Relaxed structures: KCsClI

Hydrostatic pressure was applied to KCsClI. The atoms and the lattice relaxed at each pressure.

KCsClI (P4/mmm), at 0.5 GPa, relaxed in PBEsol (VASP):
{"group": "P4/mmm", "cell": {"a": 5.071, "c": 6.786}, "sites": [["Cl", "1b", 0, 0, 0.5], ["Cs", "1a", 0, 0, 0], ["I", "1c", 0.5, 0.5, 0], ["K", "1d", 0.5, 0.5, 0.5]]}

KCsClI (P4/mmm), at 1 GPa, relaxed in PBEsol (VASP):
{"group": "P4/mmm", "cell": {"a": 5.014, "c": 6.724}, "sites": [["Cl", "1b", 0, 0, 0.5], ["Cs", "1a", 0, 0, 0], ["I", "1c", 0.5, 0.5, 0], ["K", "1d", 0.5, 0.5, 0.5]]}

KCsClI (P4/mmm), at 2 GPa, relaxed in PBEsol (VASP):
{"group": "P4/mmm", "cell": {"a": 4.923, "c": 6.623}, "sites": [["Cl", "1b", 0, 0, 0.5], ["Cs", "1a", 0, 0, 0], ["I", "1c", 0.5, 0.5, 0], ["K", "1d", 0.5, 0.5, 0.5]]}
